SrPdSn2 (Pnma)

SrPdSn2 was derived from BaPdSn2 (Cmcm; itself a constructed crystal) by relaxing it anew from a structure of space group Pnma, then replacing Ba by Sr.

The geometry is from r2SCAN (VASP, 520 eV cutoff) under symmetry constraints. Values from PBEsol (GPAW) and the machine-learned potential PET-OMAD-S follow a separate relaxation.

Computing times, on virtual CPUs of a shared Intel Xeon server
Method | k-points | One run
r2SCAN (VASP) | 4×5×5 | not given
r2SCAN (GPAW) | 4×5×5 | 33 min on 8 CPUs
PBEsol (GPAW) | 4×5×5 | 4 min on 8 CPUs
MGGAC (VASP) | 4×5×5 | not given
PET-OMAD-S | n/a | under 1 s on 1 CPU
One run is the wall time to compute the 16-atom cell from scratch, at fixed geometry with those k-points, plus any analysis of its bands, orbitals and charges, which differs between methods.

The density of states is a broadened average over interpolated bands, and can be 20% or more from the value at the Fermi level itself.

The crystal is orthorhombic (Pnma). Its primitive cell in POSCAR format:
SrPdSn2
1.0
8.6792 0 0
0 7.4701 0
0 0 6.2002
Pd Sn Sr
4 8 4
Direct
0.9189 0.75 0.3706
0.0811 0.25 0.6294
0.5811 0.25 0.8706
0.4189 0.75 0.1294
0.6872 0.5523 0.112
0.3128 0.4477 0.888
0.8128 0.4477 0.612
0.1872 0.5523 0.388
0.1872 0.9477 0.388
0.8128 0.0523 0.612
0.3128 0.0523 0.888
0.6872 0.9477 0.112
0.5333 0.75 0.6172
0.4667 0.25 0.3828
0.9667 0.25 0.1172
0.0333 0.75 0.8828

At 0 K, PET-OMAD-S finds no imaginary vibration in a supercell of 32 atoms.

Property | r2SCAN | PBEsol | PET-OMAD-S
Formation energy (eV/atom) | −0.646 | −0.667 | −0.678
Volume per atom (Å³) | 25.12 | 24.27 | 24.22
Bulk modulus (GPa) | n/a | n/a | 60
Density of states within 0.4 eV of E_F (states/eV per atom) | 0.37 | 0.41 | n/a

It has no band gap in r2SCAN, and the states at the Fermi level are mainly Sn p and Pd d. With 5×6×7 k-points in place of 4×5×5, r2SCAN gives a density of states within 0.4 eV of E_F of 0.40 states/eV per atom. r2SCAN-L in the program VASP has no result, as it failed a test of convergence.